Relaxed structures: Hf2N

Biaxial strain was applied to Hf2N in the (110) plane. Positive strain is tensile. The atoms and the rest of the lattice relaxed, so that the only stress is the imposed one.

Hf2N (P42/mnm), -2.4% biaxial strain in the (110) plane, relaxed in PBEsol (VASP):
{"group": "Cmmm", "cell": {"a": 7.3, "b": 7.588, "c": 3.144}, "sites": [["Hf", "4h", 0.2044, 0, 0.5], ["Hf", "4i", 0, 0.2942, 0], ["N", "2a", 0, 0, 0], ["N", "2c", 0, 0.5, 0.5]]}

Hf2N (P42/mnm), -1.2% biaxial strain in the (110) plane, relaxed in PBEsol (VASP):
{"group": "Cmmm", "cell": {"a": 7.389, "b": 7.533, "c": 3.182}, "sites": [["Hf", "4h", 0.2044, 0, 0.5], ["Hf", "4i", 0, 0.2949, 0], ["N", "2a", 0, 0, 0], ["N", "2c", 0, 0.5, 0.5]]}

Hf2N (P42/mnm), +1.2% biaxial strain in the (110) plane, relaxed in PBEsol (VASP):
{"group": "Cmmm", "cell": {"a": 7.428, "b": 7.569, "c": 3.259}, "sites": [["Hf", "4g", 0.204, 0.5, 0], ["Hf", "4j", 0, 0.2048, 0.5], ["N", "2a", 0, 0, 0], ["N", "2c", 0, 0.5, 0.5]]}

Hf2N (P42/mnm), +2.4% biaxial strain in the (110) plane, relaxed in PBEsol (VASP):
{"group": "Cmmm", "cell": {"a": 7.379, "b": 7.658, "c": 3.298}, "sites": [["Hf", "4g", 0.2037, 0.5, 0], ["Hf", "4j", 0, 0.2053, 0.5], ["N", "2a", 0, 0, 0], ["N", "2c", 0, 0.5, 0.5]]}

Hf2N (P42/mnm), +2.4% biaxial strain in the (110) plane, other dimensions held, relaxed in PBEsol (VASP):
{"group": "Cmmm", "cell": {"a": 7.479, "b": 7.658, "c": 3.298}, "sites": [["Hf", "4g", 0.2036, 0.5, 0], ["Hf", "4j", 0, 0.2046, 0.5], ["N", "2a", 0, 0, 0], ["N", "2c", 0, 0.5, 0.5]]}
